Relaxed structures: YAlO3

In YAlO3, one Y atom in 8 was replaced by Ca, Zr or Hf. All runs used one cell of 40 atoms, in which the atoms and the lattice relaxed.

Ca substituting for Y in YAlO3 (R32), 1 in 8, spin-polarized, relaxed in r2SCAN (VASP):
{"group": "R3", "cell": {"a": 10.716, "c": 13.679}, "sites": [["Al", "3a", 0, 0, 0.1011], ["Al", "3a", 0, 0, 0.8969], ["Al", "9b", 0.1639, 0.8304, 0.2315], ["Al", "9b", 0.1667, 0.3338, 0.4349], ["Ca", "3a", 0, 0, 0.6251], ["O", "9b", 0.003, 0.6342, 0.9995], ["O", "9b", 0.003, 0.1331, 0.9982], ["O", "9b", 0.0036, 0.8222, 0.5033], ["O", "9b", 0.0046, 0.838, 0.1643], ["O", "9b", 0.0088, 0.3383, 0.1653], ["O", "9b", 0.037, 0.1936, 0.3338], ["O", "9b", 0.159, 0.4537, 0.3333], ["O", "9b", 0.165, 0.1597, 0.8309], ["Y", "3a", 0, 0, 0.4065], ["Y", "9b", 0.166, 0.3394, 0.9434], ["Y", "9b", 0.1661, 0.8323, 0.7185]]}

Ca substituting for Y in YAlO3 (R32), 1 in 8, spin-polarized, relaxed in PBEsol (VASP):
{"group": "R3", "cell": {"a": 10.686, "c": 13.698}, "sites": [["Al", "3a", 0, 0, 0.1016], ["Al", "3a", 0, 0, 0.8968], ["Al", "9b", 0.1641, 0.8304, 0.2312], ["Al", "9b", 0.1668, 0.3339, 0.4353], ["Ca", "3a", 0, 0, 0.6235], ["O", "9b", 0.0026, 0.6347, 0.9994], ["O", "9b", 0.0031, 0.1338, 0.9985], ["O", "9b", 0.0033, 0.8369, 0.1645], ["O", "9b", 0.0034, 0.8235, 0.5029], ["O", "9b", 0.0073, 0.3371, 0.1653], ["O", "9b", 0.0366, 0.1935, 0.3336], ["O", "9b", 0.1594, 0.4549, 0.3333], ["O", "9b", 0.165, 0.1613, 0.8312], ["Y", "3a", 0, 0, 0.4058], ["Y", "9b", 0.166, 0.3393, 0.9433], ["Y", "9b", 0.1661, 0.8325, 0.7192]]}

Zr substituting for Y in YAlO3 (R32), 1 in 8, spin-polarized, relaxed in r2SCAN (VASP):
{"group": "R3", "cell": {"a": 10.675, "c": 13.703}, "sites": [["Al", "3a", 0, 0, 0.1027], ["Al", "3a", 0, 0, 0.8983], ["Al", "9b", 0.0011, 0.501, 0.8989], ["Al", "9b", 0.1639, 0.8297, 0.437], ["O", "9b", 0.0001, 0.8229, 0.5011], ["O", "9b", 0.0017, 0.6323, 0.0029], ["O", "9b", 0.0026, 0.3405, 0.1676], ["O", "9b", 0.0063, 0.8396, 0.1683], ["O", "9b", 0.0355, 0.2095, 0.3358], ["O", "9b", 0.134, 0.0045, 0.0008], ["O", "9b", 0.1666, 0.161, 0.8345], ["O", "9b", 0.1803, 0.477, 0.3278], ["Y", "3a", 0, 0, 0.3858], ["Y", "9b", 0.0029, 0.5026, 0.6113], ["Y", "9b", 0.0073, 0.5008, 0.3872], ["Zr", "3a", 0, 0, 0.5941]]}

Zr substituting for Y in YAlO3 (R32), 1 in 8, spin-polarized, relaxed in PBEsol (VASP):
{"group": "R3", "cell": {"a": 10.65, "c": 13.709}, "sites": [["Al", "3a", 0, 0, 0.1031], ["Al", "3a", 0, 0, 0.8979], ["Al", "9b", 0.0012, 0.5007, 0.8984], ["Al", "9b", 0.164, 0.8299, 0.4372], ["O", "9b", 0.0013, 0.3391, 0.1677], ["O", "9b", 0.0014, 0.6326, 0.0029], ["O", "9b", 0.0048, 0.838, 0.1682], ["O", "9b", 0.0347, 0.209, 0.3358], ["O", "9b", 0.1347, 0.0047, 0.0007], ["O", "9b", 0.1584, 0.667, 0.1674], ["O", "9b", 0.1667, 0.1623, 0.8345], ["O", "9b", 0.1804, 0.4778, 0.3279], ["Y", "3a", 0, 0, 0.3858], ["Y", "9b", 0.003, 0.5029, 0.6113], ["Y", "9b", 0.0072, 0.5005, 0.3877], ["Zr", "3a", 0, 0, 0.5943]]}

Hf substituting for Y in YAlO3 (R32), 1 in 8, spin-polarized, relaxed in r2SCAN (VASP):
{"group": "R3", "cell": {"a": 10.663, "c": 13.699}, "sites": [["Al", "3a", 0, 0, 0.1034], ["Al", "3a", 0, 0, 0.8988], ["Al", "9b", 0.0003, 0.5041, 0.1049], ["Al", "9b", 0.0003, 0.5, 0.8994], ["Hf", "3a", 0, 0, 0.5896], ["O", "9b", 0.0007, 0.8235, 0.5017], ["O", "9b", 0.001, 0.3406, 0.168], ["O", "9b", 0.0023, 0.6321, 0.0042], ["O", "9b", 0.0071, 0.8399, 0.1692], ["O", "9b", 0.035, 0.2129, 0.3367], ["O", "9b", 0.135, 0.0062, 0.0011], ["O", "9b", 0.1665, 0.1605, 0.8345], ["O", "9b", 0.1843, 0.4819, 0.3249], ["Y", "3a", 0, 0, 0.3815], ["Y", "9b", 0.0042, 0.504, 0.6112], ["Y", "9b", 0.01, 0.5011, 0.3864]]}

Hf substituting for Y in YAlO3 (R32), 1 in 8, spin-polarized, relaxed in PBEsol (VASP):
{"group": "R3", "cell": {"a": 10.647, "c": 13.691}, "sites": [["Al", "3a", 0, 0, 0.1038], ["Al", "3a", 0, 0, 0.8984], ["Al", "9b", 0.0006, 0.4998, 0.8988], ["Al", "9b", 0.163, 0.8297, 0.4382], ["Hf", "3a", 0, 0, 0.5904], ["O", "9b", 0.0017, 0.6322, 0.0039], ["O", "9b", 0.0056, 0.8381, 0.1689], ["O", "9b", 0.006, 0.3336, 0.5014], ["O", "9b", 0.0342, 0.2119, 0.3366], ["O", "9b", 0.1355, 0.0064, 0.0011], ["O", "9b", 0.1589, 0.6667, 0.1677], ["O", "9b", 0.1666, 0.1619, 0.8346], ["O", "9b", 0.184, 0.4821, 0.3255], ["Y", "3a", 0, 0, 0.3813], ["Y", "9b", 0.0044, 0.5044, 0.6116], ["Y", "9b", 0.0096, 0.5008, 0.387]]}
